Computed properties of MgZnInSn (P3m1)

MgZnInSn was modelled from MgPdInSn (P3m1) by replacing Pd by Zn.

How was it computed?
Our DFT code relaxed the cell in r2SCAN, with our DFT code's soft PAW datasets, plane waves to 500 eV, Gaussian smearing of 0.1 eV. A copy was also relaxed with the hybrid HSE06 (our DFT code).

Computing times, on virtual CPUs of a shared AMD EPYC server
Method | k-points | One run
r2SCAN (our DFT code) | 10×10×7 | 54 s on 1 CPU
r2SCAN+SOC (our DFT code) | 10×10×7 | 1.7 min on 1 CPU
HSE06 (our DFT code) | 8×8×6 | 38 s on 4 CPUs
One run is the wall time to compute the 4-atom cell from scratch, at fixed geometry with those k-points, plus any analysis of its bands, orbitals and charges, which differs between methods.

The plasma energy is the unscreened one, from the bands' slopes on the Fermi surface, which was sampled on a fine grid of its own, and not on the k-mesh. It is not the plasmon's energy, which is shifted by transitions between bands. Among metals that have been measured, Drude fits to optical data mostly come within 10% of such values for simple and noble metals. They are up to about 40% lower for transition metals and their compounds, and lower still for strongly correlated ones. The mean over directions is a root mean square. The resistivity is only the part that phonons cause in a perfect, ordered crystal, by the Boltzmann equation with harmonic phonons and no thermal expansion. In tests, half of 74 compounds measured 1.1 to 2 times r2SCAN's value, or 1.2 to 2.1 times PBEsol's, in part from their defects. A quarter measured more, carbides often several times as much, and a few about a third less than was computed. The mean over directions is the inverse of the mean conductivity, and is near a polycrystal's value. HSE06 tends to make a metal's bands too wide and its moments too large, so a GGA is often nearer to measurement.

Where are the atoms?
data_MgZnInSn
_symmetry_space_group_name_H-M 'P3m1'
_symmetry_Int_Tables_number 156
_cell_length_a 4.427
_cell_length_b 4.427
_cell_length_c 5.674
_cell_angle_alpha 90
_cell_angle_beta 90
_cell_angle_gamma 120
loop_
_atom_site_label
_atom_site_fract_x
_atom_site_fract_y
_atom_site_fract_z
Mg1 0 0 0.9796
Zn1 0.3333 0.6667 0.1629
In1 0.3333 0.6667 0.6661
Sn1 0.6667 0.3333 0.3453

What does the calculation predict?
Formation energy (eV/atom): r2SCAN gives 0.033, HSE06 gives 0.060
Volume per atom (Å³): r2SCAN gives 24.08, HSE06 gives 24.52
Resistivity from phonons at 300 K (mean over directions), in μΩ cm: r2SCAN gives 23.8
Drude plasma energy (mean over directions), in eV: r2SCAN gives 6.50

It has no band gap in r2SCAN. It has none in HSE06 either. Local-orbital PBEsol in the program CP2K has no result, as it failed a test of convergence. OFR2 in the program VASP has no result, as it failed a test of convergence.

What is known of its stability?
At 0 K, r2SCAN finds no imaginary vibration in a supercell of 128 atoms. In r2SCAN it is unstable against its elements.